Crystal record: MnIr4CuGa2 (P4/mmm)

This crystal was modelled from MnRh4CuGa2 (P4/mmm) by replacing Rh by Ir.

How was it computed?
The geometry is from PBEsol (VASP, 500 eV cutoff) under symmetry constraints. Values from the machine-learned potential PET-OMat-S follow a separate relaxation.

Computing times, on virtual CPUs of a shared Intel Xeon server
Method | k-points | One run
PBEsol (VASP) | 9×9×7 | not given
SCAN (VASP) | 9×9×7 | not given
PET-OMat-S | n/a | under 1 s on 1 CPU
PBEsol+DMFT (w2dynamics) | 8×8×6 | 5.6 min on 8 CPUs
One run is the wall time to compute the 8-atom cell from scratch, at fixed geometry with those k-points, plus any analysis of its bands, orbitals and charges, which differs between methods. DMFT's k-points and times are for primitive cells, which can have fewer atoms, and one run covers its bands and all the iterations of its loop.

In a related crystal, the magnetocrystalline anisotropy (positive for an easy axis) still moved with levels on about a quarter more k-points along each axis than its usual fine mesh. The formation energy's elemental references include antiferromagnetic fcc Mn. The anisotropy is the energy with the spins across an axis, as a mean over such directions, less that with them along it. Here that axis is the crystal's main axis of symmetry. It is the spin-orbit part alone, with no dipolar or shape energy, for a perfectly ordered crystal at 0 K, from the magnetic force theorem on a finer k-mesh than the one listed (in the first method, 15×15×11). In tests on 17 metals, PBEsol gave the measured sign for 16, but came within a factor of two for only 10. Bulk MnIr4CuGa2 was computed with parallel spins. At its relaxed geometry under PBEsol, the lower of two antiparallel starts ends about 20 meV per magnetic atom lower, so the moment, gap and stability given are not the ground state's.

What does the calculation predict?
Property | Method and value
Formation energy (eV/atom) | PBEsol gives −0.237, PET-OMat-S gives −0.264
Spin moment per atom (μB) | PBEsol gives 0.42
Volume per atom (Å³) | PBEsol gives 13.34, PET-OMat-S gives 13.79
Magnetocrystalline anisotropy (positive for an easy axis), in meV/atom | PBEsol gives −1.128

It has no band gap in PBEsol, and the states at the Fermi level are mainly Ir d and Mn d. Dynamical mean-field theory (PBEsol+DMFT in w2dynamics; U = 6 eV and J = 0.76 eV on Mn d) describes the paramagnet at 600 K. Such results depend on U and J. The paramagnet is a metal whose carriers scatter off the localised d electrons of Mn, so no mass enhancement is given. It has unscreened d moments of up to 3.5 μB.

What is known of its stability?
At 0 K, PET-OMat-S finds no imaginary vibration in a supercell of 64 atoms.

Where are the atoms?
The crystal is tetragonal (P4/mmm). Its primitive cell in JSON:
{"lattice_angstrom": [[4.2179, 0.0, 0.0], [0.0, 4.2179, 0.0], [0.0, 0.0, 6.0004]], "species": ["Mn", "Cu", "Ga", "Ga", "Ir", "Ir", "Ir", "Ir"], "fractional": [[0.0, 0.0, 0.0], [0.5, 0.5, 0.5], [0.0, 0.0, 0.5], [0.5, 0.5, 0.0], [0.0, 0.5, 0.249], [0.0, 0.5, 0.751], [0.5, 0.0, 0.249], [0.5, 0.0, 0.751]]}